Relaxed structures from a DFT study of Pb on In's site in In2O3 (Ia-3)

They can include metastable forms and reference structures, such as a clean host or a free molecule. Learned potentials proposed many of the starting structures, and made any amorphous part.

A periodic cell (In31O48Pb, charge +1), relaxed in DD-RSH-CAM:
80
Lattice="0 0 -10.1568 0 10.1568 0 10.1568 0 0" pbc="T T T"
O 3.647 1.33 -9.172
O 6.498 3.736 -9.189
O 1.409 6.441 -9.182
O 8.758 8.807 -9.184
O 9.182 1.412 -8.815
O 0.971 3.668 -8.812
O 6.044 6.499 -8.815
O 4.091 8.753 -8.794
O 6.414 0.972 -8.744
O 3.729 4.092 -8.745
O 8.802 6.047 -8.745
O 1.362 9.198 -8.731
In 5.1 2.562 -7.975
In 10.132 7.593 -7.954
In 7.963 -0.001 -7.62
In 2.194 5.078 -7.62
In 7.272 5.077 -7.62
Pb 2.89 10.156 -7.619
In 10.132 2.562 -7.286
In 5.1 7.594 -7.265
O 1.362 0.958 -6.509
O 8.802 4.109 -6.494
O 3.729 6.064 -6.495
O 6.413 9.183 -6.496
O 4.092 1.403 -6.446
O 6.045 3.657 -6.424
O 0.972 6.487 -6.427
O 9.182 8.743 -6.425
O 8.758 1.348 -6.056
O 1.409 3.715 -6.058
O 6.499 6.42 -6.051
O 3.647 8.825 -6.067
In 7.622 2.887 -5.076
In 5.082 5.08 -5.074
In 10.151 5.074 -5.077
In 2.525 7.252 -5.069
In 7.62 7.955 -5.074
In 5.099 10.155 -5.058
In 10.136 10.15 -5.059
In 2.528 2.216 -5.047
O 6.497 1.347 -4.11
O 3.665 3.736 -4.106
O 8.742 6.423 -4.107
O 1.418 8.808 -4.112
O 3.732 0.973 -3.678
O 0.972 1.411 -3.739
O 9.185 3.661 -3.735
O 6.426 4.106 -3.666
O 1.343 6.045 -3.662
O 4.102 6.499 -3.737
O 6.051 8.738 -3.732
O 8.807 9.176 -3.658
In 5.085 2.546 -2.885
In 10.154 7.61 -2.884
In 2.196 -0.001 -2.542
In 7.276 0 -2.542
In 2.883 5.078 -2.541
In 7.963 5.078 -2.542
In 10.153 2.544 -2.199
In 5.085 7.609 -2.197
O 8.807 0.978 -1.425
O 6.052 1.417 -1.351
O 1.343 4.11 -1.421
O 6.426 6.05 -1.417
O 3.732 9.183 -1.405
O 4.102 3.656 -1.346
O 9.185 6.495 -1.348
O 0.971 8.745 -1.343
O 1.419 1.347 -0.971
O 8.743 3.733 -0.976
O 3.666 6.42 -0.978
O 6.497 8.808 -0.974
In 5.1 0 -0.026
In 10.136 0.005 -0.024
In 7.62 2.201 -0.009
In 2.525 2.903 -0.014
In 5.082 5.075 -0.009
In 10.151 5.081 -0.006
In 7.621 7.268 -0.007
In 2.528 7.939 -0.036

A periodic cell (In31O48Pb, charge -1), relaxed in DD-RSH-CAM:
80
Lattice="0 0 -10.1568 0 10.1568 0 10.1568 0 0" pbc="T T T"
In 7.602 7.259 -10.153
In 7.611 2.18 -10.137
In 0.006 5.061 -10.147
In 5.078 5.078 -10.142
O 3.802 1.442 -9.315
O 6.505 3.727 -9.178
O 1.422 6.368 -9.189
O 8.659 8.802 -9.176
O 4.182 8.579 -8.923
O 1.202 9.049 -8.873
O 9.182 1.409 -8.798
O 0.973 3.64 -8.797
O 6.078 6.458 -8.794
O 6.433 0.964 -8.73
O 3.733 4.128 -8.732
O 8.815 6.031 -8.742
In 5.091 2.549 -7.951
In 10.119 7.589 -7.966
Pb 2.817 0.001 -7.609
In 7.95 0 -7.607
In 2.194 5.078 -7.608
In 7.277 5.079 -7.608
In 5.091 7.608 -7.264
In 10.119 2.567 -7.249
O 8.815 4.126 -6.475
O 3.733 6.029 -6.483
O 6.433 9.193 -6.484
O 6.079 3.7 -6.422
O 0.973 6.516 -6.418
O 9.182 8.748 -6.418
O 1.203 1.106 -6.344
O 4.183 1.581 -6.29
O 8.66 1.356 -6.038
O 1.422 3.788 -6.026
O 6.505 6.431 -6.037
O 3.8 8.715 -5.903
In 5.091 0.029 -5.057
In 7.602 2.898 -5.063
In 0.006 5.095 -5.069
In 5.078 5.078 -5.074
In 2.554 7.266 -5.054
In 7.611 7.977 -5.078
In 10.108 0.033 -5.035
In 2.526 2.237 -5.033
O 6.499 1.358 -4.07
O 3.664 3.751 -4.072
O 8.74 6.434 -4.1
O 1.401 8.821 -4.125
O 0.965 1.429 -3.667
O 9.184 3.673 -3.716
O 4.121 6.476 -3.713
O 6.07 8.745 -3.715
O 3.723 0.988 -3.622
O 6.426 4.112 -3.65
O 1.352 6.056 -3.649
O 8.801 9.189 -3.649
In 5.076 2.538 -2.864
In 10.155 7.618 -2.897
In 2.185 0 -2.529
In 7.263 0 -2.529
In 2.893 5.078 -2.529
In 7.968 5.078 -2.529
In 10.155 2.538 -2.162
In 5.076 7.619 -2.195
O 8.802 0.968 -1.409
O 1.352 4.1 -1.409
O 6.426 6.045 -1.409
O 0.965 8.728 -1.393
O 3.723 9.168 -1.436
O 6.07 1.411 -1.343
O 4.121 3.681 -1.346
O 9.185 6.484 -1.343
O 8.74 3.722 -0.959
O 3.664 6.406 -0.986
O 6.498 8.799 -0.987
O 1.402 1.335 -0.934
In 2.554 2.89 -0.006
In 2.525 7.92 -0.026
In 5.091 10.129 -0.002
In 10.108 10.123 -0.024

A periodic cell (In31O48Pb, net moment 1 μB), relaxed in DD-RSH-CAM:
80
Lattice="0 0 -10.1568 0 10.1568 0 10.1568 0 0" pbc="T T T"
O 3.72 1.379 -9.242
O 6.502 3.733 -9.19
O 1.414 6.407 -9.192
O 8.714 8.805 -9.188
O 4.131 8.671 -8.859
O 9.182 1.413 -8.814
O 0.973 3.657 -8.813
O 6.062 6.481 -8.812
O 1.287 9.132 -8.802
O 6.425 0.969 -8.744
O 3.732 4.11 -8.746
O 8.809 6.041 -8.749
In 5.096 2.555 -7.971
In 10.131 7.595 -7.967
Pb 2.857 0 -7.622
In 7.958 0 -7.621
In 2.197 5.077 -7.621
In 7.275 5.078 -7.621
In 10.132 2.56 -7.276
In 5.096 7.6 -7.27
O 8.809 4.115 -6.493
O 3.733 6.046 -6.497
O 6.425 9.187 -6.497
O 1.288 1.022 -6.439
O 4.131 1.485 -6.382
O 6.062 3.674 -6.43
O 0.972 6.498 -6.429
O 9.182 8.743 -6.427
O 8.715 1.352 -6.054
O 6.503 6.423 -6.051
O 1.413 3.748 -6.05
O 3.719 8.778 -6.002
In 5.096 0.011 -5.065
In 10.126 0.01 -5.057
In 7.613 2.891 -5.076
In 0 5.083 -5.079
In 5.08 5.078 -5.082
In 2.54 7.262 -5.072
In 7.615 7.964 -5.082
In 2.527 2.225 -5.049
O 6.499 1.351 -4.098
O 3.664 3.742 -4.097
O 8.741 6.427 -4.109
O 1.411 8.813 -4.121
O 3.729 0.981 -3.658
O 0.969 1.42 -3.715
O 9.184 3.666 -3.733
O 6.424 4.107 -3.664
O 1.347 6.051 -3.662
O 4.11 6.489 -3.735
O 6.059 8.742 -3.731
O 8.805 9.182 -3.66
In 5.08 2.542 -2.88
In 10.154 7.614 -2.895
In 2.193 -0.001 -2.542
In 7.271 -0.001 -2.543
In 2.888 5.078 -2.543
In 7.963 5.078 -2.543
In 10.155 2.541 -2.19
In 5.08 7.613 -2.205
O 8.806 0.973 -1.424
O 6.06 1.413 -1.353
O 4.11 3.667 -1.351
O 1.347 4.104 -1.422
O 6.425 6.048 -1.42
O 9.185 6.49 -1.352
O 0.969 8.735 -1.37
O 3.729 9.174 -1.428
O 1.412 1.341 -0.964
O 8.74 3.729 -0.976
O 3.664 6.414 -0.988
O 6.498 8.804 -0.987
In 7.616 2.191 -0.002
In 2.54 2.893 -0.014
In 0 5.072 -0.006
In 5.079 5.077 -0.004
In 7.614 7.265 -0.008
In 2.527 7.931 -0.035
In 5.095 10.144 -0.02
In 10.127 10.145 -0.027
